Rb2CrF5 (P4/mmm)

The starting structure is a calculated one from the Alexandria database (agm002362228).

How was it computed?
HSE06: hybrid DFT (our DFT code), gave the structure
G0W0@HSE06: many-body GW (VASP), at the HSE06 geometry
r2SCAN: meta-GGA DFT (our DFT code), relaxed for itself

Computing times, on virtual CPUs of a shared AMD EPYC server
Method | k-points | One run
HSE06 (our DFT code) | 5×5×5 | 45 s on 12 CPUs
r2SCAN (our DFT code) | 5×5×5 | 85 s on 1 CPU
r2SCAN+rVV10 (our DFT code) | 5×5×5 | 36 s on 2 CPUs
DD-r2SCANH (our DFT code) | 3×3×3 | 2.1 min on 4 CPUs
G0W0@HSE06 (VASP) | 2×2×2 | not given
evGW@r2SCAN (VASP) | 2×2×2 | not given
PBEsol+DMFT (w2dynamics) | 10×6×6 | not given
One run is the wall time to compute the 16-atom cell from scratch, at fixed geometry with those k-points, plus any analysis of its bands, orbitals and charges, which differs between methods. One run of DD-r2SCANH (our DFT code) leaves out the run for its permittivity. DMFT's k-points and times are for primitive cells, which can have fewer atoms, and one run covers its bands and all the iterations of its loop.

The G0W0@HSE06 gap is rough, as its basis and k-mesh aren't fully converged. Bulk Rb2CrF5 was computed with one antiparallel order, which can lower its symmetry. At its relaxed geometry under PBEsol, the parallel order ends about 30 meV per magnetic atom higher, and no other order was tried.

Where are the atoms?
The crystal is tetragonal (P4/mmm). Its 16-atom cell in fractional coordinates:
a, b, c = 7.422, 7.422, 7.422 Å; α, β, γ = 74.09°, 63.14°, 105.91°
F 0.75 0 0.25
F 0.7883 0.7883 0
F 0.2117 0.2117 0
F 0.5 0.7883 0.7117
F 0.5 0.2117 0.2883
F 0.25 0 0.75
F 0.2883 0.7883 0.5
F 0.7117 0.2117 0.5
F 0 0.7883 0.2117
F 0 0.2117 0.7883
Cr 0 0 0
Cr 0.5 0 0.5
Rb 0.5 0.5 0.5
Rb 0.5 0 0
Rb 0 0.5 0
Rb 0 0 0.5

What does the calculation predict?
Property | HSE06 | G0W0@HSE06 | r2SCAN
Band gap (eV) | 5.13 | 7.88 | 2.80
Formation energy (eV/atom) | −3.041 | n/a | −3.143
Volume per atom (Å³) | 19.42 | n/a | 18.74

In HSE06 the gap is indirect. evGW@r2SCAN tends to overestimate gaps. The self-consistent evGW@r2SCAN in the program VASP gives a band gap of 8.25 eV. The hybrid DD-r2SCANH in our DFT code disagrees on the band gap, giving 10.32 eV. Dynamical mean-field theory (PBEsol+DMFT in w2dynamics; U = 5.7 eV and J = 0.7 eV on Cr d; a static U of 12 eV on F p) describes the paramagnet at 600 K. Such results depend on U and J. The paramagnet is an insulator, but the Monte Carlo doesn't settle the size of its gap. It has unscreened d moments of up to 2.9 μB.

What is known of its stability?
At 0 K, HSE06 finds no imaginary vibration at the zone centre, though the machine-learned potential CHGNet 0.3.0 finds it unstable against strain.